Tetragonal Ti2ZnGe from first principles

Ti2ZnGe was derived from Ti2ZnGa (P4/mmm) by replacing Ga by Ge.

Method
We optimised the atoms and lattice with plane-wave r2SCAN in our DFT code, keeping the symmetry. We then ran RPA@r2SCAN (VASP) on the result. For comparison we relaxed it with the hybrid HSE06 (our DFT code) and PBEsol (our DFT code).

Computing times, on virtual CPUs of a shared Intel Xeon server
Method | k-points | One run
r2SCAN (our DFT code) | 10×10×10 | 78 s on 1 CPU
PBEsol (our DFT code) | 10×10×10 | 50 s on 1 CPU
r2SCAN+rVV10 (our DFT code) | 10×10×10 | 42 s on 1 CPU
HSE06 (our DFT code) | 8×8×8 | 91 s on 2 CPUs
HSEsol (our DFT code) | 8×8×8 | 92 s on 2 CPUs
RPA@r2SCAN (VASP) | n/a | not given
PBEsol+DMFT (w2dynamics) | 14×14×14 | not given
One run is the wall time to compute the 4-atom cell from scratch, at fixed geometry with those k-points, plus any analysis of its bands, orbitals and charges, which differs between methods. The RPA's time for a cell covers about twenty starts of its program, on the primitive cell and several k-meshes, which count as one run. DMFT's k-points and times are for primitive cells, which can have fewer atoms, and one run covers its bands and all the iterations of its loop.

The RPA's numerical error is about 5 meV per atom in a crystal with a clear gap and 15 in one without, or at times three times that, so it doesn't resolve smaller differences. The Fermi velocity is from interpolated bands, which at times puts it 10 to 20% too low. HSE06 tends to make a metal's bands too wide and its moments too large, so a GGA is often nearer to measurement. The density of states is a broadened average over interpolated bands, and can be 20% or more from the value at the Fermi level itself.

Structure
The crystal is tetragonal (P4/mmm). Its primitive cell in fractional coordinates:
a, b, c = 3.948, 3.948, 3.897 Å; α, β, γ = 90°, 90°, 90°
Ti 0 0.5 0.5
Ti 0.5 0 0.5
Zn 0 0 0
Ge 0.5 0.5 0

Properties
Property | r2SCAN | HSE06 | PBEsol | RPA@r2SCAN
Formation energy (eV/atom) | −0.443 | −0.436 | −0.456 | −0.410
Volume per atom (Å³) | 15.19 | 15.21 | 14.84 | n/a
Bulk modulus (GPa) | n/a | 132 | 133 | n/a
Density of states at E_F (states/eV per atom) | 0.62 | 0.44 | 0.69 | n/a
Shear modulus (GPa) | n/a | 80 | 73 | n/a
Debye temperature from elasticity (K) | n/a | 472 | 449 | n/a
Highest phonon at Γ (cm⁻¹) | 331 | 335 | 331 | n/a
Mean Fermi velocity (10⁵ m/s) | 4.2 | 5.5 | 3.8 | n/a

It has no band gap in r2SCAN, and the states at the Fermi level are mainly Ti d. It has none in HSE06 or HSEsol either. Dynamical mean-field theory (PBEsol+DMFT in w2dynamics; U = 3.7 eV and J = 0.57 eV on Ti d) describes the paramagnet at 600 K. Such results depend on U and J. The paramagnet is a Fermi liquid. It has a mass enhancement of 1.3 and no large unscreened d moment.

Stability
At 0 K, r2SCAN finds no imaginary vibration at the zone centre.